Computed properties of MgRhPtAu (Pmmm)

MgRhPtAu was modelled from ScRhPtAu (Pmmm) by replacing Sc by Mg.

Structure relaxed by r2SCAN in our DFT code. Also run on that structure: RPA@r2SCAN (VASP). Relaxed separately: the hybrid HSE06 (our DFT code) and PBEsol (our DFT code).

Computing times, on virtual CPUs of a shared AMD EPYC server
Method | k-points | One run
r2SCAN (our DFT code) | 10×10×10 | 51 s on 1 CPU
PBEsol (our DFT code) | 10×10×10 | 39 s on 1 CPU
SCAN (VASP) | 10×10×10 | not given
SCAN+rVV10 (VASP) | 10×10×10 | not given
HSE06 (our DFT code) | 8×8×8 | 51 s on 4 CPUs
RPA@r2SCAN (VASP) | n/a | not given
One run is the wall time to compute the 4-atom cell from scratch, at fixed geometry with those k-points, plus any analysis of its bands, orbitals and charges, which differs between methods. The RPA's time for a cell covers about twenty starts of its program, on the primitive cell and several k-meshes, which count as one run.

The RPA's numerical error is about 5 meV per atom in a crystal with a clear gap and 15 in one without, or at times three times that, so it doesn't resolve smaller differences. The Fermi velocity is from interpolated bands, which at times puts it 10 to 20% too low. HSE06 tends to make a metal's bands too wide and its moments too large, so a GGA is often nearer to measurement. The density of states is a broadened average over interpolated bands, and can be 20% or more from the value at the Fermi level itself.

Formation energy (eV/atom): r2SCAN gives −0.380, HSE06 gives −0.413, PBEsol gives −0.346, RPA@r2SCAN gives −0.352
Volume per atom (Å³): r2SCAN gives 15.45, HSE06 gives 15.39, PBEsol gives 15.20
Bulk modulus (GPa): HSE06 gives 169, PBEsol gives 180
Density of states at E_F (states/eV per atom): r2SCAN gives 0.93, HSE06 gives 0.68, PBEsol gives 0.99
Shear modulus (GPa): HSE06 gives 62, PBEsol gives 68
Debye temperature from elasticity (K): HSE06 gives 282, PBEsol gives 295
Highest phonon at Γ (cm⁻¹): r2SCAN gives 266, HSE06 gives 268, PBEsol gives 277
Mean Fermi velocity (10⁵ m/s): r2SCAN gives 3.9, HSE06 gives 4.9, PBEsol gives 3.7

It has no band gap in r2SCAN, and the states at the Fermi level are mainly Rh d and Pt d. It has none in HSE06 either.

At 0 K, r2SCAN finds no imaginary vibration at the zone centre.

{"space_group": "Pmmm (No. 47)", "abc_angstrom": [3.9, 3.953, 4.009], "angles": [90, 90, 90], "sites": [["Mg", "1a", 0, 0, 0], ["Rh", "1d", 0.5, 0, 0.5], ["Pt", "1f", 0.5, 0.5, 0], ["Au", "1g", 0, 0.5, 0.5]]}